Relaxed structures: BaPtSe6

In BaPtSe6, every Ba atom was replaced by Ca or Sr. Each began in the structure of BaPtSe6, and the atoms and the lattice relaxed within its symmetry.

BaPtSe6 (P-1), relaxed in PBEsol:
{"group": "P-1", "cell": {"a": 5.787, "b": 6.083, "c": 7.779, "alpha": 105.1, "beta": 97.83, "gamma": 99.34}, "sites": [["Ba", "1a", 0, 0, 0], ["Pt", "1e", 0.5, 0.5, 0], ["Se", "2i", 0.1541, 0.5701, 0.14], ["Se", "2i", 0.3116, 0.5577, 0.5187], ["Se", "2i", 0.4352, 0.7771, 0.8299]]}

CaPtSe6 (P-1), unstable to distortion according to a learned potential, relaxed in r2SCAN:
{"group": "P-1", "cell": {"a": 5.32, "b": 5.865, "c": 7.791, "alpha": 89.91, "beta": 80.35, "gamma": 87.35}, "sites": [["Ca", "1a", 0, 0, 0], ["Pt", "1e", 0.5, 0.5, 0], ["Se", "2i", 0.1809, 0.433, 0.8086], ["Se", "2i", 0.4533, 0.3121, 0.5528], ["Se", "2i", 0.4574, 0.1212, 0.1321]]}

SrPtSe6 (P-1), relaxed in r2SCAN:
{"group": "P-1", "cell": {"a": 5.778, "b": 5.84, "c": 7.966, "alpha": 104.73, "beta": 95.01, "gamma": 97.63}, "sites": [["Pt", "1e", 0.5, 0.5, 0], ["Se", "2i", 0.1387, 0.5675, 0.134], ["Se", "2i", 0.3158, 0.5623, 0.5364], ["Se", "2i", 0.4449, 0.7876, 0.827], ["Sr", "1a", 0, 0, 0]]}

CaPtSe6 (P-1), held on the lattice of BaPtSe6, relaxed in PBEsol:
{"group": "P-1", "cell": {"a": 5.787, "b": 6.083, "c": 7.779, "alpha": 105.1, "beta": 97.83, "gamma": 99.33}, "sites": [["Ca", "1a", 0, 0, 0], ["Pt", "1e", 0.5, 0.5, 0], ["Se", "2i", 0.1544, 0.5799, 0.139], ["Se", "2i", 0.3187, 0.5692, 0.5234], ["Se", "2i", 0.4518, 0.7889, 0.8384]]}

CaPtSe6 (P-1), held on the lattice of BaPtSe6, relaxed in r2SCAN:
{"group": "P-1", "cell": {"a": 5.9, "b": 6.154, "c": 7.976, "alpha": 104.63, "beta": 94.79, "gamma": 98.93}, "sites": [["Ca", "1a", 0, 0, 0], ["Pt", "1e", 0.5, 0.5, 0], ["Se", "2i", 0.142, 0.5681, 0.1299], ["Se", "2i", 0.3259, 0.568, 0.5425], ["Se", "2i", 0.4579, 0.7828, 0.8351]]}
